Relaxed structures: NbSn3S8

Sheets with different numbers of (100) layers were taken from layered NbSn3S8, stacked as in the bulk. Indices refer to the conventional cell of the ordered crystal (P2/m). On the hexagonal axes of the simpler crystal in which Nb and Sn aren't told apart, (100) is of the type {0001}. Each sheet stands free in vacuum, and its atoms and in-plane lattice relaxed.

NbSn3S8 (P2/m), relaxed in rVV10:
{"group": "P2/m", "cell": {"a": 5.796, "b": 3.654, "c": 13.124, "beta": 90.39}, "sites": [["Nb", "1c", 0, 0, 0.5], ["S", "2m", 0.244, 0, 0.6565], ["S", "2m", 0.2632, 0, 0.1659], ["S", "2n", 0.2481, 0.5, 0.4231], ["S", "2n", 0.2562, 0.5, 0.9168], ["Sn", "1a", 0, 0, 0], ["Sn", "2n", 0.0076, 0.5, 0.2492]]}

A sheet of NbSn3S8 (P2/m), 1 layer, relaxed in r2SCAN+D3(BJ):
12
Lattice="3.5804 0 0 0 12.8217 0 0 0 16.0515" pbc="T T F"
S 0 2.102 6.51
S 1.79 5.391 6.591
S 0 8.455 6.647
S 1.79 11.739 6.57
Sn 0 0 8.026
Sn 1.79 3.186 7.963
Nb 0 6.411 8.026
Sn 1.79 9.636 8.089
S 0 4.367 9.405
S 1.79 1.083 9.482
S 1.79 7.431 9.461
S 0 10.72 9.542

A sheet of NbSn3S8 (P2/m), 1 layer, relaxed in rVV10:
12
Lattice="3.6454 0 0 0 13.0662 0 0 0 16.0515" pbc="T T F"
S 0 2.138 6.47
S 1.823 11.961 6.544
S 1.823 5.524 6.577
S 0 8.589 6.633
Sn 0 0 8.026
Sn 1.823 3.247 7.95
Nb 0 6.533 8.026
Sn 1.823 9.819 8.101
S 0 4.477 9.419
S 1.823 1.105 9.508
S 1.823 7.542 9.475
S 0 10.928 9.581

A sheet of NbSn3S8 (P2/m), 2 layers, relaxed in r2SCAN+D3(BJ):
24
Lattice="3.5818 0 0 0 12.8148 0 0 0 21.8469" pbc="T T F"
S 0 2.112 6.383
S 1.791 11.717 6.43
S 0 8.381 6.618
S 1.791 5.46 6.653
Sn 1.791 3.184 7.835
Sn 0 12.806 7.89
Sn 1.791 9.629 7.959
Nb 0 6.389 8.184
S 1.791 1.068 9.342
S 0 4.306 9.368
S 0 10.725 9.413
S 1.791 7.499 9.507
S 1.791 5.356 12.34
S 0 2.13 12.434
S 0 8.548 12.479
S 1.791 11.787 12.505
Nb 0 6.465 13.663
Sn 1.791 3.225 13.888
Sn 0 0.048 13.957
Sn 1.791 9.67 14.012
S 0 4.473 15.229
S 1.791 7.394 15.194
S 1.791 1.137 15.417
S 0 10.742 15.463

A sheet of NbSn3S8 (P2/m), 2 layers, relaxed in rVV10:
24
Lattice="3.654 0 0 0 13.0648 0 0 0 21.8469" pbc="T T F"
S 0 2.139 6.333
S 1.827 11.954 6.407
S 0 8.506 6.63
S 1.827 5.633 6.694
Sn 1.827 3.254 7.786
Sn 1.827 9.825 7.943
Sn 0 13.058 7.909
Nb 0 6.508 8.289
S 1.827 1.102 9.372
S 0 4.418 9.41
S 0 10.933 9.451
S 1.827 7.64 9.566
S 1.827 5.465 12.281
S 0 2.172 12.396
S 0 8.687 12.437
S 1.827 12.003 12.475
Nb 0 6.597 13.558
Sn 0 0.047 13.938
Sn 1.827 3.28 13.904
Sn 1.827 9.851 14.061
S 0 4.599 15.217
S 1.827 7.472 15.153
S 1.827 1.151 15.44
S 0 10.966 15.514
